Relaxed structures: Zr6AuSn

One point defect at a time was put into Zr6AuSn: Zr vacancy; Sn-on-Zr antisite; Sn-on-Au antisite. The perfect cell has 32 atoms. Its lattice was held, and the atoms relaxed.

A neutral Zr vacancy in Zr6AuSn (Pm-3), 32-atom cell, relaxed in r2SCAN:
{"group": "Imm2", "cell": {"a": 11.125, "b": 11.125, "c": 11.125}, "sites": [["Au", "4c", 0.2463, 0.5, 0.7508], ["Au", "4c", 0.249, 0, 0.7503], ["Sn", "4d", 0, 0.2472, 0.4981], ["Sn", "4d", 0, 0.2505, 0.9993], ["Zr", "2a", 0, 0, 0.3512], ["Zr", "2a", 0, 0, 0.6265], ["Zr", "2a", 0, 0, 0.8907], ["Zr", "2b", 0, 0.5, 0.1253], ["Zr", "2b", 0, 0.5, 0.3722], ["Zr", "2b", 0, 0.5, 0.6288], ["Zr", "2b", 0, 0.5, 0.8714], ["Zr", "8e", 0.1278, 0.2514, 0.2488], ["Zr", "8e", 0.128, 0.2437, 0.7509], ["Zr", "8e", 0.2475, 0.3779, 0.5032], ["Zr", "8e", 0.2479, 0.1228, 0.4995]]}

A neutral Zr vacancy in Zr6AuSn (Pm-3), 32-atom cell, relaxed in PBEsol:
{"group": "Imm2", "cell": {"a": 10.993, "b": 10.993, "c": 10.993}, "sites": [["Au", "4c", 0.2461, 0.5, 0.7505], ["Au", "4c", 0.2488, 0, 0.7506], ["Sn", "4d", 0, 0.2473, 0.4979], ["Sn", "4d", 0, 0.2503, 0.9999], ["Zr", "2a", 0, 0, 0.3512], ["Zr", "2a", 0, 0, 0.6261], ["Zr", "2a", 0, 0, 0.8904], ["Zr", "2b", 0, 0.5, 0.1257], ["Zr", "2b", 0, 0.5, 0.3726], ["Zr", "2b", 0, 0.5, 0.6282], ["Zr", "2b", 0, 0.5, 0.8721], ["Zr", "8e", 0.1274, 0.2442, 0.7505], ["Zr", "8e", 0.1278, 0.2514, 0.249], ["Zr", "8e", 0.2476, 0.3775, 0.503], ["Zr", "8e", 0.2483, 0.1228, 0.4996]]}

A neutral Sn-on-Zr antisite in Zr6AuSn (Pm-3), 32-atom cell, relaxed in r2SCAN:
{"group": "Imm2", "cell": {"a": 11.125, "b": 11.125, "c": 11.125}, "sites": [["Au", "4c", 0.2424, 0.5, 0.7516], ["Au", "4c", 0.2495, 0.5, 0.249], ["Sn", "2a", 0, 0, 0.1301], ["Sn", "4d", 0, 0.2502, 0.5], ["Sn", "4d", 0, 0.2564, 0.9937], ["Zr", "2a", 0, 0, 0.3802], ["Zr", "2a", 0, 0, 0.6301], ["Zr", "2a", 0, 0, 0.8726], ["Zr", "2b", 0, 0.5, 0.1264], ["Zr", "2b", 0, 0.5, 0.3712], ["Zr", "2b", 0, 0.5, 0.625], ["Zr", "2b", 0, 0.5, 0.868], ["Zr", "8e", 0.1271, 0.249, 0.2504], ["Zr", "8e", 0.1291, 0.247, 0.7495], ["Zr", "8e", 0.2487, 0.1222, 0.0013], ["Zr", "8e", 0.2497, 0.1231, 0.5008]]}

A neutral Sn-on-Zr antisite in Zr6AuSn (Pm-3), 32-atom cell, relaxed in PBEsol:
{"group": "Imm2", "cell": {"a": 10.993, "b": 10.993, "c": 10.993}, "sites": [["Au", "4c", 0.2434, 0.5, 0.7512], ["Au", "4c", 0.2495, 0.5, 0.2489], ["Sn", "2a", 0, 0, 0.1305], ["Sn", "4d", 0, 0.2505, 0.5001], ["Sn", "4d", 0, 0.2557, 0.9944], ["Zr", "2a", 0, 0, 0.3811], ["Zr", "2a", 0, 0, 0.6296], ["Zr", "2a", 0, 0, 0.8723], ["Zr", "2b", 0, 0.5, 0.1262], ["Zr", "2b", 0, 0.5, 0.3716], ["Zr", "2b", 0, 0.5, 0.6251], ["Zr", "2b", 0, 0.5, 0.8688], ["Zr", "8e", 0.127, 0.2492, 0.2505], ["Zr", "8e", 0.1288, 0.2473, 0.7493], ["Zr", "8e", 0.2489, 0.1225, 0.0011], ["Zr", "8e", 0.2498, 0.1231, 0.5006]]}

A neutral Sn-on-Au antisite in Zr6AuSn (Pm-3), 32-atom cell, relaxed in r2SCAN:
{"group": "Im-3", "cell": {"a": 11.125}, "sites": [["Au", "6b", 0, 0, 0.5], ["Sn", "2a", 0, 0, 0], ["Sn", "8c", 0.25, 0.25, 0.25], ["Zr", "24g", 0, 0.1242, 0.2536], ["Zr", "24g", 0, 0.3783, 0.2505]]}

A neutral Sn-on-Au antisite in Zr6AuSn (Pm-3), 32-atom cell, relaxed in PBEsol:
{"group": "Im-3", "cell": {"a": 10.993}, "sites": [["Au", "6b", 0, 0, 0.5], ["Sn", "2a", 0, 0, 0], ["Sn", "8c", 0.25, 0.25, 0.25], ["Zr", "24g", 0, 0.1241, 0.2539], ["Zr", "24g", 0, 0.3779, 0.2505]]}
